Relaxed structures: Sn2Ge3Si3

One point defect at a time was put into Sn2Ge3Si3: Si vacancy (site 1 of 3); Si-on-Ge antisite (next to 4 Sn). The perfect cell has 32 atoms. Its lattice was held, and the atoms relaxed.

Sn2Ge3Si3 (P3m1), relaxed in PBEsol (GPAW):
{"group": "P3m1", "cell": {"a": 4.098, "c": 13.444}, "sites": [["Ge", "1a", 0, 0, 0.4087], ["Ge", "1b", "1/3", "2/3", 0.1364], ["Ge", "1c", "2/3", "1/3", 0.8539], ["Si", "1a", 0, 0, 0.0825], ["Si", "1a", 0, 0, 0.908], ["Si", "1c", "2/3", "1/3", 0.6733], ["Sn", "1a", 0, 0, 0.6035], ["Sn", "1b", "1/3", "2/3", 0.3338]]}

A neutral Si vacancy (site 1 of 3) in Sn2Ge3Si3 (P3m1), 32-atom cell, relaxed in PBEsol (GPAW):
{"group": "P3m1", "cell": {"a": 8.196, "c": 13.444}, "sites": [["Ge", "1a", 0, 0, 0.5928], ["Ge", "1b", "1/3", "2/3", 0.8703], ["Ge", "1c", "2/3", "1/3", 0.1487], ["Ge", "3d", 0.162, 0.3241, 0.1389], ["Ge", "3d", 0.3183, 0.1591, 0.8805], ["Ge", "3d", 0.5016, 0.0032, 0.5974], ["Si", "1a", 0, 0, 0.9798], ["Si", "1c", "2/3", "1/3", 0.3294], ["Si", "3d", 0.0012, 0.5006, 0.0945], ["Si", "3d", 0.1662, 0.3323, 0.3212], ["Si", "3d", 0.5016, 0.0031, 0.9211], ["Sn", "1a", 0, 0, 0.3974], ["Sn", "1b", "1/3", "2/3", 0.6721], ["Sn", "3d", 0.0013, 0.5006, 0.3987], ["Sn", "3d", 0.3271, 0.1635, 0.6784]]}

A neutral Si-on-Ge antisite (next to 4 Sn) in Sn2Ge3Si3 (P3m1), 32-atom cell, relaxed in PBEsol (GPAW):
{"group": "P3m1", "cell": {"a": 8.196, "c": 13.444}, "sites": [["Ge", "1b", "1/3", "2/3", 0.8633], ["Ge", "1c", "2/3", "1/3", 0.1462], ["Ge", "3d", 0.1665, 0.333, 0.1465], ["Ge", "3d", 0.333, 0.1665, 0.863], ["Ge", "3d", 0.5002, 0.0004, 0.5913], ["Si", "1a", 0, 0, 0.092], ["Si", "1a", 0, 0, 0.5921], ["Si", "1a", 0, 0, 0.9175], ["Si", "1c", "2/3", "1/3", 0.3267], ["Si", "3d", 0, 0.5, 0.0921], ["Si", "3d", 0.0001, 0.5, 0.9172], ["Si", "3d", 0.1661, 0.3322, 0.3272], ["Sn", "1a", 0, 0, 0.3995], ["Sn", "1b", "1/3", "2/3", 0.6658], ["Sn", "3d", 0.0002, 0.5001, 0.3964], ["Sn", "3d", 0.3302, 0.1651, 0.6653]]}
